Relaxed structures: Hf4CN3

Films of Hf4CN3 with (010) faces were cut to different thicknesses. Each has the bulk's composition, and bare surfaces. Indices refer to the conventional cell of the ordered crystal (C2/m). On the cubic axes of the simpler crystal in which C and N aren't told apart, (010) is of the type {110}. The in-plane lattice was held at the bulk's, and all atoms relaxed.

Hf4CN3 (C2/m), relaxed in PBE (VASP):
{"group": "C2/m", "cell": {"a": 10.705, "b": 3.228, "c": 5.59, "beta": 99.97}, "sites": [["C", "2d", 0, 0.5, 0.5], ["Hf", "4i", 0.1231, 0.5, 0.8718], ["Hf", "4i", 0.1234, 0, 0.3766], ["N", "2a", 0, 0, 0], ["N", "4i", 0.249, 0, 0.7528]]}

The (010) surface of Hf4CN3 (C2/m), 4.8 Å film, relaxed in PBE (VASP):
24
Lattice="5.59 0.0009 0 -1.8555 10.5431 0 0 0 16.2282" pbc="T T F"
C 2.795 0 6.468
Hf 4.73 1.35 6.605
N 0.944 2.675 6.597
Hf 2.774 3.918 6.592
N -0.928 5.272 6.583
Hf 0.961 6.626 6.592
N 2.791 7.869 6.597
Hf -0.996 9.194 6.605
N 0 0 8.114
Hf 1.893 1.292 8.114
N 3.731 2.644 8.114
Hf -0.003 3.977 8.114
C 1.867 5.272 8.114
Hf 3.738 6.567 8.114
N 0.004 7.9 8.114
Hf 1.841 9.252 8.114
Hf 4.73 1.35 9.623
N 0.944 2.675 9.631
Hf 2.774 3.918 9.636
N -0.928 5.272 9.645
Hf 0.961 6.626 9.636
N 2.791 7.869 9.631
Hf -0.996 9.194 9.623
C 2.795 0 9.76

The (010) surface of Hf4CN3 (C2/m), 6.5 Å film, relaxed in PBE (VASP):
32
Lattice="5.59 0.0009 0 -1.8555 10.5431 0 0 0 17.8423" pbc="T T F"
C 2.795 0 6.467
Hf 4.716 1.324 6.579
N 0.928 2.69 6.612
N -0.928 5.272 6.622
N 2.807 7.854 6.612
Hf -0.982 9.22 6.579
Hf 2.832 3.936 6.666
Hf 0.903 6.608 6.666
Hf 1.886 1.298 7.987
Hf 1.849 9.246 7.987
N 0 0 8.055
N 3.73 2.648 8.059
Hf 0.016 3.955 8.088
C 1.867 5.272 8.077
Hf 3.719 6.589 8.088
N 0.005 7.896 8.059
C 2.795 0 9.765
Hf 4.646 1.317 9.754
N 0.933 2.625 9.783
N -0.928 5.272 9.788
N 2.802 7.919 9.783
Hf -0.912 9.227 9.754
Hf 2.776 3.975 9.856
Hf 0.958 6.569 9.856
N 0 0 11.22
Hf 1.83 1.337 11.177
N 3.734 2.582 11.23
N 0 7.962 11.23
Hf 1.904 9.207 11.177
Hf -0.054 3.949 11.264
Hf 3.789 6.595 11.264
C 1.867 5.272 11.375

The (010) surface of Hf4CN3 (C2/m), 8.1 Å film, relaxed in PBE (VASP):
40
Lattice="5.59 0.0009 0 -1.8555 10.5431 0 0 0 19.4564" pbc="T T F"
C 2.795 0 6.489
Hf 4.688 1.327 6.611
N 0.935 2.672 6.634
Hf 2.794 3.929 6.615
N -0.928 5.272 6.635
Hf 0.941 6.615 6.615
N 2.8 7.872 6.634
Hf -0.953 9.217 6.611
Hf 1.883 1.29 8.031
Hf 0.012 3.961 8.043
Hf 3.722 6.583 8.043
Hf 1.852 9.254 8.031
N 0 0 8.074
N 3.732 2.639 8.065
C 1.867 5.272 8.063
N 0.002 7.905 8.065
C 2.795 0 9.728
Hf 4.652 1.307 9.728
N 0.929 2.643 9.728
Hf 2.791 3.962 9.728
N -0.928 5.272 9.728
Hf 0.944 6.582 9.728
N 2.806 7.901 9.728
Hf -0.917 9.237 9.728
N 0 0 11.383
Hf 1.883 1.29 11.426
N 3.732 2.639 11.391
Hf 0.012 3.961 11.413
C 1.867 5.272 11.394
Hf 3.722 6.583 11.413
N 0.002 7.905 11.391
Hf 1.852 9.254 11.426
Hf 4.688 1.327 12.845
N 0.935 2.672 12.823
Hf 2.794 3.929 12.841
N -0.928 5.272 12.821
Hf 0.941 6.615 12.841
N 2.8 7.872 12.823
Hf -0.953 9.217 12.845
C 2.795 0 12.967
